Relaxed structures: SnTe

One point defect at a time was put into SnTe: Sn vacancy; Te vacancy; Sn-on-Te antisite. The perfect cell has 32 atoms. Its lattice was held, and the atoms relaxed.

A neutral Sn vacancy in SnTe (Fm-3m), 32-atom cell, relaxed in LDA (Quantum ESPRESSO):
{"group": "Im-3m", "cell": {"a": 12.453}, "sites": [["Sn", "6b", 0, 0, 0.5], ["Sn", "24h", 0, 0.2475, 0.2475], ["Te", "8c", 0.25, 0.25, 0.25], ["Te", "12d", 0, 0.25, 0.5], ["Te", "12e", 0, 0, 0.2505]]}

A neutral Te vacancy in SnTe (Fm-3m), 32-atom cell, relaxed in LDA (Quantum ESPRESSO):
31
Lattice="-6.2264 -6.2264 -6.2264 -6.2264 -6.2264 6.2264 -6.2264 6.2264 -6.2264" pbc="T T T"
Sn -12.501 -3.095 -9.254
Sn -9.339 -0.147 -9.315
Sn -9.343 -3.03 -6.253
Te -15.572 -6.224 -6.225
Sn -12.439 -6.189 -6.185
Te -9.341 -6.2 -6.207
Sn -6.202 -6.181 -6.178
Te -12.466 -3.096 -6.17
Te -6.248 -3.097 -6.224
Sn -6.209 0.033 -6.185
Te -9.345 0.055 -6.215
Te -6.222 3.134 -6.198
Sn -12.503 -9.256 -3.093
Te -12.465 -6.172 -3.095
Te -6.25 -6.224 -3.095
Te -9.377 -3.117 -3.117
Sn -6.38 -3.089 -3.088
Sn -9.275 -0.031 -3.093
Te -6.194 0.011 -3.095
Te -3.142 3.098 -3.118
Sn -9.343 -6.258 -3.025
Sn -12.899 -2.988 -2.982
Sn -3.001 -0.52 -2.977
Sn -3.006 -2.988 -0.422
Sn -9.338 -9.315 -0.129
Sn -6.209 -6.189 0.038
Sn -9.278 -3.095 -0.024
Te -6.194 -3.096 0.011
Te -9.345 -6.215 0.057
Te -6.231 -6.2 3.136
Te -3.141 -3.117 3.1

A neutral Sn-on-Te antisite in SnTe (Fm-3m), 32-atom cell, relaxed in LDA (Quantum ESPRESSO):
{"group": "Im-3m", "cell": {"a": 12.453}, "sites": [["Sn", "2a", 0, 0, 0], ["Sn", "8c", 0.25, 0.25, 0.25], ["Sn", "12d", 0, 0.25, 0.5], ["Sn", "12e", 0, 0, 0.2431], ["Te", "6b", 0, 0, 0.5], ["Te", "24h", 0, 0.2501, 0.2501]]}
